Relaxed structures: AgSeO3

In AgSeO3, every Ag atom was replaced by Cu or Au. Each began in the structure of AgSeO3, and the atoms and the lattice relaxed within its symmetry.

AgSeO3 (P-1), relaxed in r2SCAN+D3(BJ) (our DFT code) (doubtful: it relaxed to a cell whose proportions differ from the given one's by over 8%):
{"group": "P-1", "cell": {"a": 3.956, "b": 5.808, "c": 7.427, "alpha": 72.31, "beta": 89.67, "gamma": 80.69}, "sites": [["Ag", "2i", 0.1922, 0.733, 0.3681], ["O", "2i", 0.0051, 0.8911, 0.7168], ["O", "2i", 0.0225, 0.4116, 0.8448], ["O", "2i", 0.3798, 0.3548, 0.426], ["Se", "2i", 0.257, 0.3171, 0.2055]]}

CuSeO3 (P-1), spin-polarized, not the ground state, relaxed in r2SCAN+D3(BJ) (our DFT code):
{"group": "P-1", "cell": {"a": 3.868, "b": 5.417, "c": 7.021, "alpha": 105.73, "beta": 91.94, "gamma": 102.41}, "sites": [["Cu", "2i", 0.2016, 0.3004, 0.3758], ["O", "2i", 0.0166, 0.9319, 0.2712], ["O", "2i", 0.0369, 0.5842, 0.8298], ["O", "2i", 0.3694, 0.6873, 0.4605], ["Se", "2i", 0.2703, 0.7113, 0.2142]]}

AuSeO3 (P-1), unstable to distortion according to a learned potential, relaxed in BEEF-vdW (VASP) (doubtful: it relaxed to a cell whose proportions differ from the given one's by over 8%):
{"group": "P-1", "cell": {"a": 4.129, "b": 5.828, "c": 8.503, "alpha": 102.87, "beta": 102.11, "gamma": 94.88}, "sites": [["Au", "2i", 0.2078, 0.0688, 0.3424], ["O", "2i", 0.0066, 0.6359, 0.7129], ["O", "2i", 0.0072, 0.7238, 0.1348], ["O", "2i", 0.4368, 0.7857, 0.4038], ["Se", "2i", 0.2629, 0.5388, 0.2152]]}

AuSeO3 (P-1), unstable to distortion according to a learned potential, relaxed in r2SCAN+D3(BJ) (our DFT code):
{"group": "P-1", "cell": {"a": 3.811, "b": 5.65, "c": 7.929, "alpha": 104.11, "beta": 95.8, "gamma": 94.92}, "sites": [["Au", "2i", 0.2056, 0.0725, 0.3473], ["O", "2i", 0.0192, 0.6307, 0.707], ["O", "2i", 0.0233, 0.7302, 0.132], ["O", "2i", 0.4456, 0.7828, 0.4004], ["Se", "2i", 0.2772, 0.5348, 0.206]]}

CuSeO3 (P-1), held on the lattice of AgSeO3, spin-polarized, relaxed in rVV10 (our DFT code) (doubtful):
{"group": "P-1", "cell": {"a": 3.817, "b": 5.926, "c": 7.819, "alpha": 108.96, "beta": 93.37, "gamma": 95.78}, "sites": [["Cu", "2i", 0.2128, 0.3116, 0.3682], ["O", "2i", 0.0191, 0.549, 0.8153], ["O", "2i", 0.0423, 0.9534, 0.2851], ["O", "2i", 0.363, 0.6776, 0.4673], ["Se", "2i", 0.2859, 0.7139, 0.2394]]}

CuSeO3 (P-1), held on the lattice of AgSeO3, spin-polarized, relaxed in BEEF-vdW (VASP) (doubtful: it relaxed to a cell whose proportions differ from the given one's by over 8%):
{"group": "P-1", "cell": {"a": 4.262, "b": 5.967, "c": 8.044, "alpha": 107.55, "beta": 95.77, "gamma": 99.86}, "sites": [["Cu", "2i", 0.2322, 0.3081, 0.3658], ["O", "2i", 0.01, 0.4438, 0.1894], ["O", "2i", 0.0687, 0.9402, 0.2925], ["O", "2i", 0.3782, 0.6753, 0.4668], ["Se", "2i", 0.2868, 0.7183, 0.2503]]}

CuSeO3 (P-1), held on the lattice of AgSeO3, spin-polarized, relaxed in r2SCAN+D3(BJ) (our DFT code) (doubtful: it relaxed to a cell whose proportions differ from the given one's by over 8%):
{"group": "P-1", "cell": {"a": 3.953, "b": 5.807, "c": 7.432, "alpha": 72.29, "beta": 89.71, "gamma": 80.77}, "sites": [["Cu", "2i", 0.2255, 0.6877, 0.3741], ["O", "2i", 0.0032, 0.5489, 0.1933], ["O", "2i", 0.071, 0.0502, 0.2913], ["O", "2i", 0.3734, 0.3202, 0.4689], ["Se", "2i", 0.2971, 0.2832, 0.2399]]}
